Relaxed structures: HfNbCN

The amount of Mo in HfNbCN was varied, by putting it in place of one Hf atom (next to 6 N) in cells of 32 and 16 atoms. In each cell the atoms and the lattice relaxed.

HfNbCN (P3m1), relaxed in SOGGA (VASP):
{"group": "P3m1", "cell": {"a": 3.095, "c": 10.712}, "sites": [["C", "1a", 0, 0, 0.0024], ["C", "1a", 0, 0, 0.7545], ["Hf", "1b", "1/3", "2/3", 0.3731], ["Hf", "1c", "2/3", "1/3", 0.6295], ["N", "1a", 0, 0, 0.2475], ["N", "1a", 0, 0, 0.4965], ["Nb", "1b", "1/3", "2/3", 0.8745], ["Nb", "1c", "2/3", "1/3", 0.1219]]}

HfNbCN (P3m1), relaxed in r2SCAN+SOC (our DFT code):
{"group": "P3m1", "cell": {"a": 3.121, "c": 10.845}, "sites": [["C", "1a", 0, 0, 0.0026], ["C", "1a", 0, 0, 0.7536], ["Hf", "1b", "1/3", "2/3", 0.373], ["Hf", "1c", "2/3", "1/3", 0.6306], ["N", "1a", 0, 0, 0.2484], ["N", "1a", 0, 0, 0.4964], ["Nb", "1b", "1/3", "2/3", 0.874], ["Nb", "1c", "2/3", "1/3", 0.1215]]}

HfNbCN (P3m1), relaxed in HSE06 (our DFT code):
{"group": "P3m1", "cell": {"a": 3.113, "c": 10.79}, "sites": [["C", "1a", 0, 0, 0.0028], ["C", "1a", 0, 0, 0.7548], ["Hf", "1b", "1/3", "2/3", 0.3718], ["Hf", "1c", "2/3", "1/3", 0.6314], ["N", "1a", 0, 0, 0.2472], ["N", "1a", 0, 0, 0.496], ["Nb", "1b", "1/3", "2/3", 0.8744], ["Nb", "1c", "2/3", "1/3", 0.1216]]}

Mo substituting for Hf (next to 6 N) in HfNbCN (P3m1), 12.5% Mo, relaxed in r2SCAN (our DFT code):
{"group": "P3m1", "cell": {"a": 6.206, "c": 10.876}, "sites": [["C", "1b", "1/3", "2/3", 0.003], ["C", "1b", "1/3", "2/3", 0.7531], ["C", "3d", 0.3329, 0.1665, 0.7532], ["C", "3d", 0.3344, 0.1672, 0.002], ["Hf", "1c", "2/3", "1/3", 0.6316], ["Hf", "3d", 0.0019, 0.5009, 0.3734], ["Hf", "3d", 0.1664, 0.3329, 0.6294], ["Mo", "1a", 0, 0, 0.3769], ["N", "1b", "1/3", "2/3", 0.248], ["N", "1b", "1/3", "2/3", 0.4972], ["N", "3d", 0.3288, 0.1644, 0.2495], ["N", "3d", 0.3358, 0.1679, 0.4962], ["Nb", "1a", 0, 0, 0.8758], ["Nb", "1c", "2/3", "1/3", 0.1194], ["Nb", "3d", 0.0008, 0.5004, 0.8745], ["Nb", "3d", 0.1656, 0.3313, 0.1202]]}

Mo substituting for Hf (next to 6 N) in HfNbCN (P3m1), 12.5% Mo, relaxed in PBEsol (our DFT code):
{"group": "P3m1", "cell": {"a": 6.172, "c": 10.779}, "sites": [["C", "1b", "1/3", "2/3", 0.0028], ["C", "1b", "1/3", "2/3", 0.7541], ["C", "3d", 0.3332, 0.1666, 0.754], ["C", "3d", 0.3346, 0.1673, 0.0021], ["Hf", "1c", "2/3", "1/3", 0.6308], ["Hf", "3d", 0.0014, 0.5007, 0.3732], ["Hf", "3d", 0.1665, 0.3331, 0.6291], ["Mo", "1a", 0, 0, 0.3766], ["N", "1b", "1/3", "2/3", 0.247], ["N", "1b", "1/3", "2/3", 0.4968], ["N", "3d", 0.326, 0.163, 0.2492], ["N", "3d", 0.3327, 0.1663, 0.4955], ["Nb", "1a", 0, 0, 0.876], ["Nb", "1c", "2/3", "1/3", 0.1202], ["Nb", "3d", 0.0006, 0.5003, 0.875], ["Nb", "3d", 0.1658, 0.3316, 0.1205]]}

Mo substituting for Hf (next to 6 N) in HfNbCN (P3m1), 12.5% Mo, relaxed in SOGGA (VASP):
{"group": "P3m1", "cell": {"a": 6.153, "c": 10.732}, "sites": [["C", "1b", "1/3", "2/3", 0.0027], ["C", "1b", "1/3", "2/3", 0.7541], ["C", "3d", 0.3332, 0.1666, 0.754], ["C", "3d", 0.3346, 0.1673, 0.0021], ["Hf", "1c", "2/3", "1/3", 0.6301], ["Hf", "3d", 0.0014, 0.5007, 0.3732], ["Hf", "3d", 0.1666, 0.3331, 0.6286], ["Mo", "1a", 0, 0, 0.3768], ["N", "1b", "1/3", "2/3", 0.2472], ["N", "1b", "1/3", "2/3", 0.4968], ["N", "3d", 0.3262, 0.1631, 0.2494], ["N", "3d", 0.3331, 0.1665, 0.4956], ["Nb", "1a", 0, 0, 0.876], ["Nb", "1c", "2/3", "1/3", 0.1206], ["Nb", "3d", 0.0005, 0.5003, 0.875], ["Nb", "3d", 0.1659, 0.3317, 0.1208]]}

Mo substituting for Hf (next to 6 N) in HfNbCN (P3m1), 12.5% Mo, relaxed in r2SCAN+SOC (our DFT code):
{"group": "P3m1", "cell": {"a": 6.204, "c": 10.874}, "sites": [["C", "1b", "1/3", "2/3", 0.003], ["C", "1b", "1/3", "2/3", 0.753], ["C", "3d", 0.333, 0.1665, 0.753], ["C", "3d", 0.3344, 0.1672, 0.0019], ["Hf", "1c", "2/3", "1/3", 0.6316], ["Hf", "3d", 0.0019, 0.501, 0.3734], ["Hf", "3d", 0.1664, 0.3329, 0.6294], ["Mo", "1a", 0, 0, 0.3768], ["N", "1b", "1/3", "2/3", 0.2481], ["N", "1b", "1/3", "2/3", 0.4972], ["N", "3d", 0.329, 0.1645, 0.2496], ["N", "3d", 0.3359, 0.1679, 0.4962], ["Nb", "1a", 0, 0, 0.8758], ["Nb", "1c", "2/3", "1/3", 0.1193], ["Nb", "3d", 0.0008, 0.5004, 0.8745], ["Nb", "3d", 0.1656, 0.3313, 0.1202]]}

Mo substituting for Hf (next to 6 N) in HfNbCN (P3m1), 12.5% Mo, relaxed in HSE06 (our DFT code):
{"group": "P3m1", "cell": {"a": 6.184, "c": 10.818}, "sites": [["C", "1b", "1/3", "2/3", 0.0032], ["C", "1b", "1/3", "2/3", 0.7545], ["C", "3d", 0.3332, 0.1666, 0.7542], ["C", "3d", 0.3345, 0.1672, 0.0018], ["Hf", "1c", "2/3", "1/3", 0.6318], ["Hf", "3d", 0.0023, 0.5012, 0.3727], ["Hf", "3d", 0.1662, 0.3325, 0.6298], ["Mo", "1a", 0, 0, 0.3764], ["N", "1b", "1/3", "2/3", 0.2468], ["N", "1b", "1/3", "2/3", 0.4974], ["N", "3d", 0.3283, 0.1642, 0.2485], ["N", "3d", 0.3364, 0.1682, 0.4959], ["Nb", "1a", 0, 0, 0.8765], ["Nb", "1c", "2/3", "1/3", 0.1191], ["Nb", "3d", 0.0007, 0.5003, 0.875], ["Nb", "3d", 0.1652, 0.3303, 0.1201]]}

Mo substituting for Hf (next to 6 N) in HfNbCN (P3m1), 25% Mo, relaxed in r2SCAN (our DFT code):
16
Lattice="1.543 -2.6725 0 -3.0859 0 0 0 0 -21.8071" pbc="T T T"
Nb -1.543 -0.891 -20.448
C 0 0 -19.125
Hf 0 -1.782 -17.777
N 0 0 -16.318
Hf -1.543 -0.891 -14.972
N 0 0 -13.613
Nb 0 -1.782 -12.233
C 0 0 -10.926
Nb -1.543 -0.891 -9.53
C 0 0 -8.183
Hf 0 -1.782 -6.903
N 0 0 -5.327
Mo -1.543 -0.891 -4.088
N 0 0 -2.776
Nb 0 -1.782 -1.297
C 0 0 -0.037

Mo substituting for Hf (next to 6 N) in HfNbCN (P3m1), 25% Mo, relaxed in PBEsol (our DFT code):
16
Lattice="1.5346 -2.6579 0 -3.0691 0 0 0 0 -21.6076" pbc="T T T"
Nb -1.535 -0.886 -20.274
C 0 0 -18.966
Hf 0 -1.772 -17.614
N 0 0 -16.173
Hf -1.535 -0.886 -14.836
N 0 0 -13.476
Nb 0 -1.772 -12.12
C 0 0 -10.82
Nb -1.535 -0.886 -9.441
C 0 0 -8.114
Hf 0 -1.772 -6.82
N 0 0 -5.269
Mo -1.535 -0.886 -4.049
N 0 0 -2.74
Nb 0 -1.772 -1.3
C 0 0 -0.045

Mo substituting for Hf (next to 6 N) in HfNbCN (P3m1), 25% Mo, relaxed in SOGGA (VASP):
16
Lattice="1.5303 -2.6505 0 -3.0606 0 0 0 0 -21.5145" pbc="T T T"
Nb -1.53 -0.884 -20.185
C 0 0 -18.884
Hf 0 -1.767 -17.531
N 0 0 -16.103
Hf -1.53 -0.884 -14.772
N 0 0 -13.42
Nb 0 -1.767 -12.07
C 0 0 -10.773
Nb -1.53 -0.884 -9.4
C 0 0 -8.081
Hf 0 -1.767 -6.786
N 0 0 -5.252
Mo -1.53 -0.884 -4.034
N 0 0 -2.726
Nb 0 -1.767 -1.296
C 0 0 -0.044

Mo substituting for Hf (next to 6 N) in HfNbCN (P3m1), 25% Mo, relaxed in r2SCAN+SOC (our DFT code):
16
Lattice="1.5426 -2.6718 0 -3.0851 0 0 0 0 -21.8041" pbc="T T T"
Nb -1.543 -0.891 -20.444
C 0 0 -19.12
Hf 0 -1.781 -17.774
N 0 0 -16.315
Hf -1.543 -0.891 -14.971
N 0 0 -13.613
Nb 0 -1.781 -12.232
C 0 0 -10.925
Nb -1.543 -0.891 -9.529
C 0 0 -8.181
Hf 0 -1.781 -6.902
N 0 0 -5.328
Mo -1.543 -0.891 -4.088
N 0 0 -2.776
Nb 0 -1.781 -1.297
C 0 0 -0.036

Mo substituting for Hf (next to 6 N) in HfNbCN (P3m1), 25% Mo, relaxed in HSE06 (our DFT code):
16
Lattice="1.5367 -2.6616 0 -3.0733 0 0 0 0 -21.69" pbc="T T T"
Nb -1.537 -0.887 -20.346
C 0 0 -19.034
Hf 0 -1.774 -17.69
N 0 0 -16.225
Hf -1.537 -0.887 -14.881
N 0 0 -13.528
Nb 0 -1.774 -12.167
C 0 0 -10.866
Nb -1.537 -0.887 -9.479
C 0 0 -8.147
Hf 0 -1.774 -6.866
N 0 0 -5.284
Mo -1.537 -0.887 -4.059
N 0 0 -2.772
Nb 0 -1.774 -1.293
C 0 0 -0.039
